Relaxed structures: TaSn4S7Se3

In TaSn4S7Se3, every Sn atom was replaced by Ti, Hf or Pt. Each began in the structure of TaSn4S7Se3, and the atoms and the lattice relaxed within its symmetry.

TaSn4S7Se3 (P3m1), relaxed in rev-vdW-DF2 (VASP):
{"group": "P3m1", "cell": {"a": 3.668, "c": 29.793}, "sites": [["S", "1b", "1/3", "2/3", 0.0567], ["S", "1b", "1/3", "2/3", 0.4463], ["S", "1c", "2/3", "1/3", 0.1507], ["S", "1c", "2/3", "1/3", 0.3462], ["S", "1c", "2/3", "1/3", 0.5437], ["S", "1c", "2/3", "1/3", 0.7499], ["S", "1c", "2/3", "1/3", 0.9566], ["Se", "1b", "1/3", "2/3", 0.2504], ["Se", "1b", "1/3", "2/3", 0.6495], ["Se", "1b", "1/3", "2/3", 0.8558], ["Sn", "1a", 0, 0, 0.0067], ["Sn", "1a", 0, 0, 0.3965], ["Sn", "1a", 0, 0, 0.594], ["Sn", "1a", 0, 0, 0.8003], ["Ta", "1a", 0, 0, 0.1969]]}

TaTi4S7Se3 (P3m1), relaxed in rev-vdW-DF2 (VASP):
{"group": "P3m1", "cell": {"a": 3.416, "c": 29.106}, "sites": [["S", "1b", "1/3", "2/3", 0.0501], ["S", "1b", "1/3", "2/3", 0.4506], ["S", "1c", "2/3", "1/3", 0.1455], ["S", "1c", "2/3", "1/3", 0.3532], ["S", "1c", "2/3", "1/3", 0.5473], ["S", "1c", "2/3", "1/3", 0.7501], ["S", "1c", "2/3", "1/3", 0.9527], ["Se", "1b", "1/3", "2/3", 0.2554], ["Se", "1b", "1/3", "2/3", 0.6504], ["Se", "1b", "1/3", "2/3", 0.8533], ["Ta", "1a", 0, 0, 0.1969], ["Ti", "1a", 0, 0, 0.0012], ["Ti", "1a", 0, 0, 0.4022], ["Ti", "1a", 0, 0, 0.5942], ["Ti", "1a", 0, 0, 0.7971]]}

TaPt4S7Se3 (P3m1), relaxed in rev-vdW-DF2 (VASP):
{"group": "P3m1", "cell": {"a": 3.585, "c": 26.344}, "sites": [["Pt", "1a", 0, 0, 0.4111], ["Pt", "1a", 0, 0, 0.5954], ["Pt", "1a", 0, 0, 0.795], ["Pt", "1a", 0, 0, 0.9948], ["S", "1b", "1/3", "2/3", 0.0414], ["S", "1b", "1/3", "2/3", 0.4573], ["S", "1c", "2/3", "1/3", 0.1434], ["S", "1c", "2/3", "1/3", 0.3645], ["S", "1c", "2/3", "1/3", 0.5484], ["S", "1c", "2/3", "1/3", 0.7478], ["S", "1c", "2/3", "1/3", 0.9485], ["Se", "1b", "1/3", "2/3", 0.2592], ["Se", "1b", "1/3", "2/3", 0.6481], ["Se", "1b", "1/3", "2/3", 0.8477], ["Ta", "1a", 0, 0, 0.1974]]}

TaTi4S7Se3 (P3m1), held on the lattice of TaSn4S7Se3, relaxed in r2SCAN+D3(BJ) (VASP):
{"group": "P3m1", "cell": {"a": 3.648, "c": 30.116}, "sites": [["S", "1b", "1/3", "2/3", 0.0453], ["S", "1b", "1/3", "2/3", 0.4448], ["S", "1c", "2/3", "1/3", 0.1511], ["S", "1c", "2/3", "1/3", 0.3575], ["S", "1c", "2/3", "1/3", 0.5525], ["S", "1c", "2/3", "1/3", 0.7558], ["S", "1c", "2/3", "1/3", 0.9581], ["Se", "1b", "1/3", "2/3", 0.2496], ["Se", "1b", "1/3", "2/3", 0.6452], ["Se", "1b", "1/3", "2/3", 0.8485], ["Ta", "1a", 0, 0, 0.1968], ["Ti", "1a", 0, 0, 0.0015], ["Ti", "1a", 0, 0, 0.4014], ["Ti", "1a", 0, 0, 0.5943], ["Ti", "1a", 0, 0, 0.7976]]}

TaTi4S7Se3 (P3m1), held on the lattice of TaSn4S7Se3, relaxed in rev-vdW-DF2 (VASP):
{"group": "P3m1", "cell": {"a": 3.668, "c": 29.798}, "sites": [["S", "1b", "1/3", "2/3", 0.0458], ["S", "1b", "1/3", "2/3", 0.445], ["S", "1c", "2/3", "1/3", 0.1504], ["S", "1c", "2/3", "1/3", 0.3566], ["S", "1c", "2/3", "1/3", 0.552], ["S", "1c", "2/3", "1/3", 0.7557], ["S", "1c", "2/3", "1/3", 0.9575], ["Se", "1b", "1/3", "2/3", 0.2507], ["Se", "1b", "1/3", "2/3", 0.6461], ["Se", "1b", "1/3", "2/3", 0.8498], ["Ta", "1a", 0, 0, 0.1967], ["Ti", "1a", 0, 0, 0.0014], ["Ti", "1a", 0, 0, 0.401], ["Ti", "1a", 0, 0, 0.5938], ["Ti", "1a", 0, 0, 0.7975]]}
